Relaxed structures: Ba4Ta2O9

In Ba4Ta2O9, one O atom in 18 (4-fold site) was replaced by P, Se or Br. All runs used one cell of 30 atoms, in which the atoms and the lattice relaxed.

Ba4Ta2O9 (P63/m), relaxed in r2SCAN+rVV10:
{"group": "P6_3/m", "cell": {"a": 6.069, "c": 16.435}, "sites": [["Ba", "2a", 0, 0, 0.25], ["Ba", "2b", 0, 0, 0], ["Ba", "4f", "1/3", "2/3", 0.1326], ["O", "6h", 0.0445, 0.57, 0.75], ["O", "12i", 0.1092, 0.3547, 0.6082], ["Ta", "4f", "1/3", "2/3", 0.6595]]}

P substituting for O (4-fold site) in Ba4Ta2O9 (P63/m), 1 in 18, spin-polarized, relaxed in HSE06:
30
Lattice="6.0242 -0.0111 -0.0064 -3.0214 5.3469 0.1299 -0.0161 0.3983 16.8703" pbc="T T T"
Ba 2.979 5.257 0.206
O 4.094 0.489 1.738
O 1.308 1.288 1.822
O 3.39 3.318 1.875
Ba -0.049 3.472 2.369
Ta 2.947 1.658 2.682
O 2.663 0.116 4.111
O 4.406 2.103 4.189
O 1.81 2.648 4.205
Ba 2.946 5.196 4.346
Ta 2.958 1.59 5.675
Ba -0.038 3.362 6.168
O 1.327 1.017 6.438
O 4.191 0.399 6.475
O 3.291 3.216 6.571
Ba 2.959 5.172 8.418
P -0.016 2.845 9.426
O -1.344 5.422 10.716
O 1.515 5.363 10.774
Ba 3.037 2.336 10.877
Ta 0.055 4.387 11.417
O 1.19 3.162 12.652
Ba 0.043 0.466 12.832
O -1.369 3.556 12.802
O 3.222 0.321 12.945
Ta 0.017 3.955 14.356
Ba 3.029 2.132 14.83
O -0.3 2.217 15.034
O 1.698 4.335 15.123
O -1.126 5.005 15.393

P substituting for O (4-fold site) in Ba4Ta2O9 (P63/m), 1 in 18, spin-polarized, relaxed in PBEsol:
30
Lattice="5.9684 -0.0149 -0.0081 -2.9969 5.2991 0.1426 -0.0211 0.4347 16.7657" pbc="T T T"
Ba 2.942 5.223 0.21
O 4.071 0.485 1.743
O 1.265 1.264 1.837
O 3.34 3.321 1.887
Ba -0.057 3.45 2.378
Ta 2.912 1.649 2.686
O 4.371 2.106 4.188
O 1.764 2.633 4.206
Ba 2.908 5.15 4.335
O -0.354 5.395 4.251
Ta 2.924 1.574 5.668
Ba -0.045 3.332 6.153
O 1.286 0.998 6.423
O 4.164 0.382 6.463
O 3.253 3.206 6.567
Ba 2.93 5.1 8.401
P -0.002 2.801 9.374
O -1.361 5.389 10.626
O 1.504 5.354 10.683
Ba 3.015 2.321 10.796
Ta 0.051 4.34 11.316
O 1.205 3.163 12.572
Ba 0.042 0.506 12.735
O -1.37 3.54 12.717
O 3.178 0.376 12.829
Ta 0.015 3.98 14.261
Ba 2.999 2.168 14.697
O -0.293 2.236 14.942
O 1.708 4.373 15.007
O -1.127 5.034 15.306

P substituting for O (4-fold site) in Ba4Ta2O9 (P63/m), 1 in 18, spin-polarized, relaxed in r2SCAN:
30
Lattice="6.0234 -0.0142 -0.0095 -3.0238 5.3422 0.1391 -0.025 0.4218 16.8856" pbc="T T T"
Ba 2.968 5.26 0.206
O 4.102 0.52 1.734
O 1.295 1.265 1.837
O 3.344 3.341 1.895
Ba -0.061 3.477 2.351
Ta 2.936 1.663 2.693
O 2.686 0.106 4.113
O 4.393 2.134 4.195
O 1.776 2.631 4.217
Ba 2.936 5.191 4.343
Ta 2.951 1.589 5.688
Ba -0.045 3.362 6.174
O 1.329 0.985 6.449
O 4.21 0.418 6.482
O 3.256 3.224 6.583
Ba 2.956 5.15 8.444
P -0.007 2.851 9.437
O -1.367 5.411 10.728
O 1.502 5.385 10.785
Ba 3.042 2.346 10.889
Ta 0.052 4.381 11.42
O 1.204 3.187 12.666
Ba 0.044 0.492 12.845
O -1.369 3.543 12.823
O 3.191 0.347 12.951
Ta 0.014 3.981 14.371
Ba 3.027 2.159 14.857
O -0.269 2.233 15.05
O 1.701 4.383 15.123
O -1.141 5.006 15.427

P substituting for O (4-fold site) in Ba4Ta2O9 (P63/m), 1 in 18, spin-polarized, relaxed in r2SCAN+rVV10:
30
Lattice="5.9921 -0.0209 -0.0118 -3.0141 5.3234 0.1446 -0.0318 0.4367 16.7634" pbc="T T T"
Ba 2.944 5.237 0.2
O 4.047 0.547 1.662
O 1.247 1.266 1.83
O 3.283 3.357 1.895
Ba -0.083 3.479 2.297
Ta 2.896 1.663 2.668
O 2.674 0.098 4.067
O 4.356 2.135 4.155
O 1.737 2.616 4.195
Ba 2.901 5.17 4.307
Ta 2.925 1.581 5.651
Ba -0.057 3.351 6.125
O 4.193 0.414 6.432
O 1.311 0.956 6.404
O 3.221 3.211 6.551
Ba 2.927 5.115 8.4
P 0.002 2.847 9.359
O -1.389 5.392 10.654
O 1.477 5.4 10.71
Ba 3.028 2.348 10.811
Ta 0.044 4.371 11.336
O 1.206 3.192 12.563
Ba 0.049 0.507 12.751
O -1.364 3.534 12.751
O 3.159 0.363 12.871
Ta 0.028 3.978 14.279
Ba 3.025 2.149 14.8
O -0.222 2.22 14.941
O 1.731 4.378 14.994
O -1.097 4.974 15.391

Se substituting for O (4-fold site) in Ba4Ta2O9 (P63/m), 1 in 18, relaxed in HSE06:
30
Lattice="6.06 0.032 -0.0495 -3.0025 5.3638 0.1402 -0.1351 0.3632 16.7815" pbc="T T T"
Ba 3.026 5.309 0.178
O 4.174 0.454 1.746
O 1.395 1.301 1.743
O 3.509 3.299 1.756
Ba 0.016 3.48 2.347
Ta 3.026 1.681 2.621
O 2.711 0.155 4.087
O 4.498 2.133 4.117
O 1.903 2.694 4.119
Ba 3.036 5.256 4.305
Ta 3.053 1.64 5.612
Ba 0.042 3.422 6.143
O 4.278 0.45 6.415
O 1.415 1.121 6.418
O 3.392 3.302 6.449
Ba 3.174 5.232 8.342
Se -0.421 2.762 9.398
O -1.298 5.591 10.644
O 1.62 4.878 10.691
Ba 2.803 2.475 10.845
Ta -0.062 4.418 11.373
Ba -0.111 0.5 12.723
O 0.999 3.073 12.742
O -1.514 3.601 12.652
O 0.213 5.658 12.932
Ta -0.161 3.921 14.293
Ba 2.832 2.131 14.761
O -0.627 2.253 15.022
O -1.387 5.107 15.103
O 1.428 4.303 15.208

Se substituting for O (4-fold site) in Ba4Ta2O9 (P63/m), 1 in 18, relaxed in PBEsol:
30
Lattice="6.0051 0.0279 -0.0478 -2.9786 5.3102 0.1466 -0.1302 0.3837 16.7047" pbc="T T T"
Ba 3.001 5.267 0.18
O 4.158 0.449 1.754
O 1.359 1.272 1.769
O 3.464 3.301 1.778
Ba 0.013 3.452 2.358
Ta 2.999 1.668 2.633
O 2.7 0.129 4.09
O 4.474 2.131 4.121
O 1.866 2.671 4.13
Ba 3.011 5.199 4.292
Ta 3.029 1.618 5.612
Ba 0.044 3.383 6.121
O 4.265 0.428 6.409
O 1.388 1.092 6.412
O 3.366 3.285 6.449
Ba 3.142 5.153 8.327
Se -0.41 2.734 9.339
O 1.603 4.871 10.625
O -1.343 5.542 10.594
Ba 2.776 2.445 10.783
Ta -0.076 4.365 11.295
O -1.524 3.547 12.603
O 3.165 0.335 12.705
Ba -0.118 0.508 12.667
O 1.006 3.057 12.662
Ta -0.153 3.922 14.216
Ba 2.824 2.152 14.636
O -0.594 2.251 14.968
O -1.381 5.106 15.034
O 1.461 4.331 15.091

Se substituting for O (4-fold site) in Ba4Ta2O9 (P63/m), 1 in 18, relaxed in r2SCAN:
30
Lattice="6.0553 0.027 -0.0417 -3.0044 5.3552 0.1418 -0.1135 0.3786 16.8217" pbc="T T T"
Ba 3.027 5.307 0.183
O 4.194 0.481 1.76
O 1.394 1.273 1.768
O 3.472 3.319 1.789
Ba 0.014 3.482 2.337
Ta 3.022 1.683 2.646
O 2.74 0.139 4.101
O 4.489 2.162 4.141
O 1.873 2.671 4.143
Ba 3.034 5.243 4.308
Ta 3.048 1.631 5.639
Ba 0.039 3.411 6.15
O 4.298 0.461 6.439
O 1.416 1.075 6.433
O 3.354 3.297 6.484
Ba 3.152 5.199 8.381
Se -0.367 2.775 9.407
O 1.617 4.927 10.723
O -1.324 5.57 10.687
Ba 2.829 2.463 10.866
Ta -0.054 4.41 11.394
O -1.494 3.562 12.693
O 3.197 0.316 12.821
Ba -0.095 0.507 12.771
O 1.041 3.095 12.766
Ta -0.133 3.935 14.322
Ba 2.867 2.151 14.797
O -0.561 2.257 15.063
O -1.378 5.094 15.144
O 1.464 4.354 15.22

Se substituting for O (4-fold site) in Ba4Ta2O9 (P63/m), 1 in 18, relaxed in r2SCAN+rVV10:
30
Lattice="6.0231 0.0243 -0.0398 -2.9905 5.3249 0.1455 -0.1084 0.393 16.7361" pbc="T T T"
Ba 3.01 5.283 0.183
O 4.179 0.488 1.747
O 1.378 1.261 1.762
O 3.44 3.319 1.79
Ba 0.01 3.468 2.306
Ta 3.004 1.677 2.64
O 2.735 0.129 4.081
O 4.464 2.164 4.127
O 1.847 2.652 4.13
Ba 3.014 5.211 4.285
Ta 3.026 1.618 5.623
Ba 0.033 3.391 6.119
O 4.284 0.458 6.417
O 1.399 1.048 6.406
O 3.321 3.282 6.468
Ba 3.123 5.155 8.356
Se -0.336 2.772 9.344
O -1.342 5.54 10.641
O 1.602 4.953 10.667
Ba 2.829 2.447 10.803
Ta -0.052 4.388 11.329
O -1.485 3.533 12.637
Ba -0.09 0.515 12.714
O 1.055 3.099 12.689
O 3.166 0.335 12.758
Ta -0.122 3.933 14.249
Ba 2.865 2.156 14.737
O -0.531 2.251 14.99
O 1.48 4.361 15.132
O -1.367 5.075 15.088

Br substituting for O (4-fold site) in Ba4Ta2O9 (P63/m), 1 in 18, spin-polarized, relaxed in HSE06:
30
Lattice="6.0691 -0.0024 -0.0107 -3.0353 5.3035 0.1282 -0.0215 0.3654 17.1072" pbc="T T T"
Ba 3.037 5.245 0.194
O 4.236 0.471 1.84
O 1.432 1.263 1.818
O 3.509 3.298 1.872
Ba 0.023 3.441 2.34
Ta 3.049 1.663 2.707
O 2.744 0.129 4.167
O 4.503 2.124 4.215
O 1.893 2.648 4.199
Ba 3.042 5.172 4.34
Ta 3.05 1.605 5.707
Ba 0.027 3.373 6.098
O 4.281 0.435 6.529
O 1.417 1.088 6.512
O 3.379 3.265 6.546
Ba 3.112 5.093 8.463
Br -0.509 2.81 9.268
O 1.651 4.586 10.805
O -1.363 5.388 10.88
Ba 2.943 2.382 11.286
Ta -0.008 4.343 11.658
O 3.343 0.284 13.077
Ba 0.006 0.452 13.108
O 1.125 2.993 13.089
O -1.48 3.532 13.08
Ta -0.036 3.897 14.587
Ba 2.99 2.146 15.078
O -0.466 2.255 15.402
O 1.574 4.335 15.489
O -1.238 5.095 15.451

Br substituting for O (4-fold site) in Ba4Ta2O9 (P63/m), 1 in 18, spin-polarized, relaxed in PBEsol:
30
Lattice="6.0181 -0.0017 -0.0254 -3.0096 5.2691 0.1342 -0.0631 0.363 16.9302" pbc="T T T"
Ba 3.004 5.214 0.171
O 4.209 0.455 1.819
O 1.386 1.238 1.819
O 3.466 3.295 1.851
Ba 0.016 3.419 2.33
Ta 3.018 1.651 2.684
O 2.722 0.111 4.142
O 4.481 2.117 4.18
O 1.864 2.639 4.178
Ba 3.017 5.139 4.293
Ta 3.03 1.592 5.672
Ba 0.032 3.351 6.061
O 4.267 0.416 6.488
O 1.393 1.078 6.481
O 3.371 3.256 6.51
Ba 3.093 5.048 8.397
Br -0.477 2.775 9.214
O 1.61 4.603 10.698
O -1.407 5.35 10.74
Ba 2.873 2.357 11.107
Ta -0.057 4.299 11.529
O 3.25 0.319 12.899
O 1.07 2.945 12.9
O -1.543 3.477 12.914
Ba -0.052 0.45 12.953
Ta -0.087 3.882 14.403
Ba 2.921 2.141 14.872
O -0.499 2.24 15.239
O 1.547 4.334 15.273
O -1.287 5.08 15.28

Br substituting for O (4-fold site) in Ba4Ta2O9 (P63/m), 1 in 18, spin-polarized, relaxed in r2SCAN:
30
Lattice="6.0604 -0.0049 -0.0146 -3.0332 5.2988 0.1357 -0.0325 0.3819 17.1585" pbc="T T T"
Ba 3.028 5.239 0.197
O 1.426 1.23 1.834
O 4.253 0.49 1.851
O 3.47 3.309 1.892
Ba 0.018 3.439 2.334
Ta 3.04 1.659 2.723
O 2.765 0.113 4.175
O 4.49 2.145 4.23
O 1.864 2.623 4.216
Ba 3.034 5.162 4.344
Ta 3.043 1.594 5.727
Ba 0.024 3.363 6.114
O 4.298 0.444 6.545
O 1.417 1.04 6.525
O 3.342 3.257 6.574
Ba 3.095 5.072 8.497
Br -0.437 2.823 9.285
O 1.638 4.652 10.868
O -1.393 5.372 10.91
Ba 2.937 2.399 11.3
Ta -0.024 4.355 11.702
O 3.287 0.312 13.109
Ba -0.016 0.477 13.146
O 1.129 3.025 13.131
O -1.495 3.522 13.131
Ta -0.053 3.913 14.633
Ba 2.973 2.167 15.128
O -0.452 2.265 15.453
O 1.56 4.384 15.521
O -1.266 5.096 15.506

Br substituting for O (4-fold site) in Ba4Ta2O9 (P63/m), 1 in 18, spin-polarized, relaxed in r2SCAN+rVV10:
30
Lattice="6.0312 -0.0052 -0.0208 -3.0191 5.2727 0.1407 -0.0502 0.3888 17.0361" pbc="T T T"
Ba 3.008 5.216 0.189
O 4.232 0.492 1.825
O 1.406 1.218 1.821
O 3.438 3.304 1.877
Ba 0.012 3.425 2.296
Ta 3.021 1.653 2.703
O 2.757 0.104 4.146
O 4.467 2.145 4.199
O 1.842 2.607 4.193
Ba 3.016 5.137 4.313
Ta 3.026 1.584 5.697
Ba 0.023 3.347 6.08
O 4.29 0.442 6.508
O 1.407 1.021 6.493
O 3.321 3.244 6.545
Ba 3.076 5.036 8.459
Br -0.396 2.81 9.235
O 1.624 4.676 10.8
O -1.416 5.351 10.82
Ba 2.912 2.39 11.193
Ta -0.043 4.337 11.609
O 3.235 0.332 13.008
Ba -0.04 0.486 13.039
O 1.112 3.019 13.018
O -1.513 3.499 13.03
Ta -0.072 3.905 14.523
Ba 2.938 2.163 15.033
O -0.456 2.253 15.34
O 1.543 4.38 15.401
O -1.285 5.071 15.409
